Monoclinic CuWS4 from first principles

CuWS4 was modelled from ZnWO4 (C2/c) by replacing O by S, then replacing Zn by Cu.

The geometry is from r2SCAN+rVV10 (VASP, 500 eV cutoff) under symmetry constraints.

Computing times, on virtual CPUs of a shared Intel Xeon server
Method | k-points | One run
r2SCAN+rVV10 (VASP) | 6×6×8 | 11 min on 16 CPUs
HSE06 (VASP) | 3×3×4 | 35 min on 16 CPUs
One run is the wall time to compute the 12-atom cell from scratch, at fixed geometry with those k-points, plus any analysis of its bands, orbitals and charges, which differs between methods.

The formation energy's elemental references include the S8 molecule. The density of states is a broadened average over interpolated bands, and can be 20% or more from the value at the Fermi level itself.

data_CuWS4
_symmetry_space_group_name_H-M 'C2/c'
_symmetry_Int_Tables_number 15
_cell_length_a 7.495
_cell_length_b 15.837
_cell_length_c 5.359
_cell_angle_alpha 90
_cell_angle_beta 130.16
_cell_angle_gamma 90
loop_
_atom_site_label
_atom_site_fract_x
_atom_site_fract_y
_atom_site_fract_z
S1 0.3113 0.2051 0.294
S2 0.1855 0.0766 0.6704
Cu1 0 0.376 0.25
W1 0 0.1659 0.75

Formation energy (eV/atom): r2SCAN+rVV10 gives −0.347
Volume per atom (Å³): r2SCAN+rVV10 gives 20.25
Density of states within 0.4 eV of E_F (states/eV per atom): r2SCAN+rVV10 gives 0.48

It has no band gap in r2SCAN+rVV10, and the states at the Fermi level are mainly S p and Cu d.